Orthorhombic Nd2PtCu from first principles

Nd2PtCu was modelled from La2PdCu (Amm2) by replacing Pd by Pt, then replacing La by Nd.

Method
VASP relaxed the cell in PBEsol, with PBE PAW potentials (Cu, Nd, Pt), a 500 eV cutoff, Gaussian smearing of 0.1 eV. That geometry also served for the hybrid HSE06 (our DFT code).

Computing times, on virtual CPUs of a shared AMD EPYC server
Method | k-points | One run
PBEsol (VASP) | 9×10×10 | not given
r2SCAN (VASP) | 9×10×10 | not given
r2SCAN+SOC (VASP) | 9×10×10 | not given
HSE06 (our DFT code) | 7×8×8 | 9.4 min on 8 CPUs
HISS (our DFT code) | 7×8×8 | 11 min on 8 CPUs
One run is the wall time to compute the 4-atom cell from scratch, at fixed geometry with those k-points, plus any analysis of its bands, orbitals and charges, which differs between methods.

PBEsol: Without U the 4f levels lie too near the Fermi level. HSE06: An open 4f shell can settle in one of several states, which need not be the lowest. HSE06 tends to make a metal's bands too wide and its moments too large, so a GGA is often nearer to measurement. The density of states is a broadened average over interpolated bands, and can be 20% or more from the value at the Fermi level itself. Bulk Nd2PtCu was computed with parallel spins. At its relaxed geometry under PBEsol, one antiparallel start ends about 60 meV per magnetic atom higher, and no other order was tried.

Properties
Method | Formation energy (eV/atom) | Spin moment per atom (μB) | Volume per atom (Å³) | Density of states at E_F (states/eV per atom)
PBEsol | −0.513 | 1.90 | 22.34 | 6.54
HSE06 | n/a | 1.69 | n/a | 0.66

It has no band gap in PBEsol, and the states at the Fermi level are mainly Nd f. It has none in HSE06 or HISS either. r2SCAN in the program VASP disagrees on the formation energy, giving −0.720 eV/atom. The machine-learned potential PET-OMat-S disagrees on the formation energy, giving −0.691 eV/atom. PBEsol in our DFT code has no result, as it didn't converge within the allowed steps.

Stability
At 0 K, the machine-learned potential PET-OMat-S finds no imaginary vibration in a supercell of 32 atoms.

Structure
The crystal is orthorhombic, Amm2 (No. 38), with a = 4.339 Å, b = 3.896 Å, c = 10.572 Å. Its sites are Cu 2b (1/2, 0, 0.5643); Pt 2a (0, 0, 0.7094); Nd 2a (0, 0, 0.9932), 2b (1/2, 0, 0.2783).